Computed properties of Cd2Mg3ZnS6 (Cm)

Cd2Mg3ZnS6 was derived from Cd2Hg3ZnS6 (Cm; itself made from CdS by substitution) by replacing Hg by Mg.

The geometry is from HSE06 (our DFT code, 420 eV cutoff) under symmetry constraints. Values from r2SCAN (our DFT code) and the machine-learned potential SevenNet-0 follow a separate relaxation.

Computing times, on virtual CPUs of a shared AMD EPYC server
Method | k-points | One run
HSE06 (our DFT code) | 4×4×2 | 81 s on 2 CPUs
r2SCAN (our DFT code) | 6×6×3 | 2.1 min on 1 CPU
r2SCAN+D4 (our DFT code) | 6×6×3 | 49 s on 1 CPU
LC-ωPBE (VASP) | 3×3×2 | not given
SevenNet-0 | n/a | under 1 s on 1 CPU
One run is the wall time to compute the 12-atom cell from scratch, at fixed geometry with those k-points, plus any analysis of its bands, orbitals and charges, which differs between methods. Semilocal runs correct the energies, forces and stresses of HSE06 (our DFT code) for a coarse k-mesh, and a single run's time leaves them out.

The formation energy's elemental references include the S8 molecule. The HSE06 k-mesh is coarse, which can put its gap about 0.05 eV off.

The crystal is monoclinic, Cm (No. 8), with a = 14.845 Å, b = 4.035 Å, c = 9.582 Å, β = 104.7°. Its sites are S 2a (0.4066, 0, 0.925), 2a (0.6757, 0, 0.991), 2a (0.0682, 0, 0.269), 2a (0.3568, 0, 0.329), 2a (0.7401, 0, 0.591), 2a (0.0073, 0, 0.640); Zn 2a (0.9462, 0, 0.389); Cd 2a (0.2801, 0, 0.060), 2a (0.6097, 0, 0.718); Mg 2a (0.5513, 0, 0.117), 2a (0.2237, 0, 0.443), 2a (0.8882, 0, 0.775).

Property | HSE06 | r2SCAN | SevenNet-0
Band gap (eV) | 3.16 | 2.61 | n/a
Formation energy (eV/atom) | −1.206 | −1.268 | −1.046
Volume per atom (Å³) | 23.13 | 23.02 | 23.63
Bulk modulus (GPa) | n/a | n/a | 55
Harmonic-mean electron mass (m_e) | n/a | 0.223 | n/a
Harmonic-mean hole mass (m_e) | n/a | 0.62 | n/a

In HSE06 the gap is direct. LC-ωPBE typically makes a semiconductor's gap 4.5 eV too wide. The hybrid LC-ωPBE in the program VASP disagrees on the band gap, giving 8.28 eV.

At 0 K, HSE06 finds no imaginary vibration at the zone centre.